Crystal record: K6TiMnO7 (Pc)

The starting structure is that of K6Ti2O7 (Pc), with the Ti on one of its sites replaced by Mn.

VASP relaxed the atoms and the lattice in PBE+U, with PBE PAW potentials (O, K_sv, Ti_pv, Mn_pv), a 520 eV cutoff, Gaussian smearing of 0.05 eV, U = 3.9 eV on Mn d and 4×3×3 k-points along the computed cell's own vectors. r2SCAN was run once at that geometry, with no U, from the same starting spins. The spins are collinear and spin–orbit coupling is left out, so no moment has an orbital part. An atom's moment is the part within a sphere round it, so the atoms' moments needn't add up to the cell's. In a test, such moments on V to Ni lay typically 0.2 to 0.4 μB from measured ordered moments. In a test, a search of spin orders like the one below ended with antiparallel spins for three in four known antiferromagnets, and with parallel ones for seven in eight ferromagnets.

Computing times, on virtual CPUs of a shared server
Method | k-points | Work | Runs | Total CPU time
PBE+U (VASP) | 4×3×3 | 1 cell of 30 atoms, relaxed | 4 | 5.6 h
r2SCAN (VASP) | 4×3×3 | 1 cell of 30 atoms, fixed geometry | 1 | 2.9 h
A total includes any relaxation, mostly from another method's geometry, and further runs for band edges, spin states, other properties or references, whose cells and meshes can differ.

The PBE+U formation energy is against the pure elements, each relaxed by the same method but with no U on Mn. It includes the fitted corrections of Wang et al. (2021) that the Materials Project uses: −0.687 eV for each O and −1.668 eV for each Mn. In a test on known compounds, such values lay typically 0.05 eV per atom from measured enthalpies, and over 0.18 in one case of ten. It doesn't show whether the crystal is stable against other compounds.

The crystal is monoclinic, Pc (No. 7), with a = 6.629 Å, b = 9.302 Å, c = 11.371 Å, β = 123.2°. These and the sites are of the conventional cell, and the computed one has 30 atoms.

Element | Site | Position | Spin moment in PBE+U (μB) | Spin moment in r2SCAN (μB)
O | 2a | 0.2784, 0.0770, 0.9974 | 0.00 | 0.00
O | 2a | 0.8090, 0.4537, 0.2882 | −0.04 | 0.02
O | 2a | 0.5402, 0.6415, 0.0479 | −0.04 | 0.02
O | 2a | 0.0731, 0.1565, 0.1683 | 0.00 | 0.00
O | 2a | 0.8118, 0.0537, 0.4346 | 0.00 | 0.00
O | 2a | 0.8169, 0.7490, 0.3638 | 0.05 | 0.07
O | 2a | 0.3438, 0.5825, 0.2159 | −0.04 | 0.02
K | 2a | 0.3765, 0.0937, 0.7945 | 0.00 | 0.00
K | 2a | 0.1058, 0.2250, 0.4084 | 0.00 | 0.00
K | 2a | 0.2444, 0.6027, 0.4222 | 0.00 | 0.00
K | 2a | 0.8948, 0.4481, 0.0739 | 0.00 | 0.00
K | 2a | 0.5138, 0.2758, 0.3116 | 0.00 | 0.00
K | 2a | 0.7238, 0.0450, 0.6434 | 0.00 | 0.00
Ti | 2a | 0.0022, 0.1065, 0.9943 | 0.04 | 0.04
Mn | 2a | 0.6108, 0.6009, 0.2182 | 2.93 | 2.69

Net spin moment of the 30-atom cell: PBE+U gives 6.00 μB, r2SCAN gives 6.00 μB
Formation energy: PBE+U gives −2.165 eV/atom
Volume: PBE+U gives 19.56 Å³ per atom

In PBE+U the state given has parallel spins, and a gap at the computed k-points. Its spins started with sizes of 0.6 μB on Ti and 5 μB on Mn. The crystal was first relaxed from a start with parallel spins, and one other pattern of signs was then tried at that geometry. The first state is the one given. The other had antiparallel spins that cancel, and lay within 1 meV per atom of Mn of it, above or below. So small a difference leaves the true order open. The relaxation kept the symmetry of the atoms and their starting spins. Any distortions of under 0.02 Å were then averaged out.